Magnetic moments of RbMn3TaO9 (P-6c2)

The starting structure is that of KGe3TaO9 (P-6c2), with Ge replaced by Mn, and K replaced by Rb.

Method
VASP relaxed the atoms and the lattice in PBE+U, with PBE PAW potentials (O, Mn_pv, Rb_sv, Ta_pv), a 520 eV cutoff, Gaussian smearing of 0.05 eV, U = 3.9 eV on Mn d and 4×4×2 k-points along the computed cell's own vectors. r2SCAN was run once at that geometry, with no U, from the same starting spins. The spins are collinear and spin–orbit coupling is left out, so no moment has an orbital part. An atom's moment is the part within a sphere round it, so the atoms' moments needn't add up to the cell's. In a test, such moments on V to Ni lay typically 0.2 to 0.4 μB from measured ordered moments. In a test, a search of spin orders like the one below ended with antiparallel spins for three in four known antiferromagnets, and with parallel ones for seven in eight ferromagnets.

Computing times, on virtual CPUs of a shared Intel Xeon server
Method | k-points | Work | Runs | Total CPU time
PBE+U (VASP) | 4×4×2 | 1 cell of 28 atoms, relaxed | 5 | 4.2 h
r2SCAN (VASP) | 4×4×2 | 1 cell of 28 atoms, fixed geometry | 1 | 85 min
A total includes any relaxation, mostly from another method's geometry, and further runs for band edges, spin states, other properties or references, whose cells and meshes can differ.

A machine-learned potential finds that the relaxed structure, once disturbed, distorts and gains about 20 meV per atom or more. The PBE+U formation energy is against the pure elements, each relaxed by the same method but with no U on Mn. It includes the fitted corrections of Wang et al. (2021) that the Materials Project uses: −0.687 eV for each O and −1.668 eV for each Mn. In a test on known compounds, such values lay typically 0.05 eV per atom from measured enthalpies, and over 0.18 in one case of ten. It doesn't show whether the crystal is stable against other compounds.

Results
Net spin moment of the 28-atom cell: PBE+U gives 18.00 μB, r2SCAN gives 18.00 μB
Formation energy: PBE+U gives −2.058 eV/atom
Volume: PBE+U gives 17.28 Å³ per atom

In PBE+U the state given has parallel spins, and a gap at the computed k-points. Its spins started with sizes of 5 μB on Mn. The crystal was first relaxed from a start with parallel spins, and two other patterns of signs were then tried at that geometry. The first state is the one given. The nearest other had antiparallel spins that cancel, and lay 8 meV per atom of Mn above it. So small a difference leaves the true order open. The relaxation kept the symmetry of the atoms and their starting spins. Any distortions of under 0.02 Å were then averaged out.

Structure
The crystal is hexagonal (P-6c2). Its 28-atom cell in JSON:
{"lattice_angstrom": [[7.4412, 0.0, 0.0], [-3.7206, 6.4443, 0.0], [0.0, 0.0, 10.0873]], "species": ["O", "O", "O", "O", "O", "O", "O", "O", "O", "O", "O", "O", "O", "O", "O", "O", "O", "O", "Mn", "Mn", "Mn", "Mn", "Mn", "Mn", "Rb", "Rb", "Ta", "Ta"], "fractional": [[0.238, 0.1752, 0.25], [0.9372, 0.762, 0.25], [0.8248, 0.0628, 0.25], [0.8248, 0.762, 0.75], [0.9372, 0.1752, 0.75], [0.238, 0.0628, 0.75], [0.1045, 0.4549, 0.1119], [0.3504, 0.8955, 0.3881], [0.5451, 0.6496, 0.3881], [0.5451, 0.6496, 0.1119], [0.3504, 0.8955, 0.1119], [0.5451, 0.8955, 0.8881], [0.3504, 0.4549, 0.8881], [0.1045, 0.6496, 0.8881], [0.3504, 0.4549, 0.6119], [0.1045, 0.6496, 0.6119], [0.1045, 0.4549, 0.3881], [0.5451, 0.8955, 0.6119], [0.0806, 0.2939, 0.25], [0.2133, 0.9194, 0.25], [0.7061, 0.7867, 0.25], [0.7061, 0.9194, 0.75], [0.2133, 0.2939, 0.75], [0.0806, 0.7867, 0.75], [0.6667, 0.3333, 0.0], [0.6667, 0.3333, 0.5], [0.3333, 0.6667, 0.0], [0.3333, 0.6667, 0.5]]}

Spin moments in μB, in the same order of atoms:
PBE+U: −0.18 −0.18 −0.18 −0.18 −0.18 −0.18 −0.04 −0.04 −0.04 −0.04 −0.04 −0.04 −0.04 −0.04 −0.04 −0.04 −0.04 −0.04 3.15 3.15 3.15 3.15 3.15 3.15 0.00 0.00 0.09 0.09
r2SCAN: −0.08 −0.08 −0.08 −0.08 −0.08 −0.08 0.02 0.02 0.02 0.02 0.02 0.02 0.02 0.02 0.02 0.02 0.02 0.02 2.87 2.87 2.87 2.87 2.87 2.87 0.00 0.00 0.10 0.10